Relaxed structures: CrPt3

In CrPt3, a fraction x of the Pt atoms was replaced by Pd. Every composition used one cell of 8 atoms with 6 of these sites, and the atoms and the lattice relaxed.

CrPdPt2 (P4/mmm), spin-polarized, relaxed in PBEsol (VASP):
{"group": "P4/mmm", "cell": {"a": 3.851, "c": 3.844}, "sites": [["Cr", "1a", 0, 0, 0], ["Pd", "1c", 0.5, 0.5, 0], ["Pt", "2e", 0, 0.5, 0.5]]}

CrPdPt2 (P4/mmm), spin-polarized, relaxed in LDA (our DFT code):
{"group": "P4/mmm", "cell": {"a": 3.821, "c": 3.813}, "sites": [["Cr", "1a", 0, 0, 0], ["Pd", "1c", 0.5, 0.5, 0], ["Pt", "2e", 0, 0.5, 0.5]]}

Cr2Pd5Pt (I4/mmm), spin-polarized, not the ground state, relaxed in LDA (our DFT code):
{"group": "I4/mmm", "cell": {"a": 5.37, "c": 7.605}, "sites": [["Cr", "4c", 0, 0.5, 0], ["Pd", "2a", 0, 0, 0], ["Pd", "8f", 0.25, 0.25, 0.25], ["Pt", "2b", 0, 0, 0.5]]}

Cr2Pd5Pt (I4/mmm), spin-polarized, not the ground state, relaxed in r2SCAN (our DFT code):
{"group": "I4/mmm", "cell": {"a": 5.505, "c": 7.774}, "sites": [["Cr", "4c", 0, 0.5, 0], ["Pd", "2a", 0, 0, 0], ["Pd", "8f", 0.25, 0.25, 0.25], ["Pt", "2b", 0, 0, 0.5]]}

CrPd3 (Pm-3m), spin-polarized, relaxed in PBEsol (VASP):
{"group": "Pm-3m", "cell": {"a": 3.834}, "sites": [["Cr", "1a", 0, 0, 0], ["Pd", "3c", 0, 0.5, 0.5]]}

CrPd3 (Pm-3m), spin-polarized, relaxed in LDA (our DFT code):
{"group": "Pm-3m", "cell": {"a": 3.793}, "sites": [["Cr", "1a", 0, 0, 0], ["Pd", "3c", 0, 0.5, 0.5]]}
